Relaxed structures: PtPdSi

One point defect at a time was put into strained PtPdSi: Pt-on-Si antisite; Si-on-Pt antisite; O interstitial. The perfect cell has 24 atoms. Its lattice was held, and the atoms relaxed.

PtPdSi (I-4m2), under +3% of biaxial strain in the (001) plane, relaxed in PBEsol (VASP):
{"group": "I-4m2", "cell": {"a": 4.125, "c": 5.5}, "sites": [["Pd", "2d", 0, 0.5, 0.75], ["Pt", "2c", 0, 0.5, 0.25], ["Si", "2a", 0, 0, 0]]}

A neutral Pt-on-Si antisite in PtPdSi (I-4m2), under +3% of biaxial strain in the (001) plane, 24-atom cell, relaxed in PBEsol (VASP):
{"group": "I-4m2", "cell": {"a": 8.25, "c": 11.001}, "sites": [["Pd", "8i", 0, 0.247, 0.6246], ["Pd", "8i", 0, 0.2664, 0.1281], ["Pt", "2a", 0, 0, 0], ["Pt", "8i", 0, 0.2453, 0.3756], ["Pt", "8i", 0, 0.2646, 0.8719], ["Si", "2b", 0, 0, 0.5], ["Si", "4f", 0, 0.5, 0.0001], ["Si", "8h", 0.25, 0.25, 0.75]]}

A neutral Si-on-Pt antisite in PtPdSi (I-4m2), under +3% of biaxial strain in the (001) plane, 24-atom cell, relaxed in PBEsol (VASP):
{"group": "I-4m2", "cell": {"a": 8.25, "c": 11.001}, "sites": [["Pd", "2c", 0, 0.5, 0.25], ["Pd", "2d", 0, 0.5, 0.75], ["Pd", "4e", 0, 0, 0.2425], ["Pd", "8g", 0.2487, 0.2487, 0], ["Pt", "2b", 0, 0, 0.5], ["Pt", "4f", 0, 0.5, 0.5017], ["Pt", "8h", 0.2488, 0.2512, 0.75], ["Si", "2a", 0, 0, 0], ["Si", "8i", 0, 0.2481, 0.6247], ["Si", "8i", 0, 0.2565, 0.1263]]}

A neutral O interstitial in PtPdSi (I-4m2), under +3% of biaxial strain in the (001) plane, 24-atom cell, relaxed in PBEsol (VASP):
25
Lattice="4.1249 -4.1249 5.5004 -4.1249 4.1249 5.5004 -4.1249 -4.1249 -5.5004" pbc="T T T"
Si -4.119 -4.119 -5.443
Si -2.062 -2.062 -2.67
Pd -2.062 -4.128 -1.328
Pt -4.129 -2.062 -1.315
Si 0.006 -4.131 0.058
Si -4.131 0.006 0.058
O -2.062 -2.062 1.337
Pd 0.066 -6.187 1.434
Pt -2.062 -4.363 1.382
Pd -4.34 -2.062 1.404
Pd 0.215 -2.062 1.404
Pt -6.187 0.059 1.424
Pt -2.062 0.238 1.382
Si 2.062 -2.062 2.826
Si -2.062 2.062 2.844
Si -2.062 -2.062 3
Pd -2.062 -4.14 4.164
Pd 2.062 -4.122 4.172
Pt -4.145 -2.062 4.178
Pt 0.021 -2.062 4.178
Pd -2.062 0.015 4.164
Pt -4.121 2.062 4.185
Si -0.006 -0.006 5.558
Pd -0.066 -2.062 6.935
Pt -2.062 -0.059 6.924
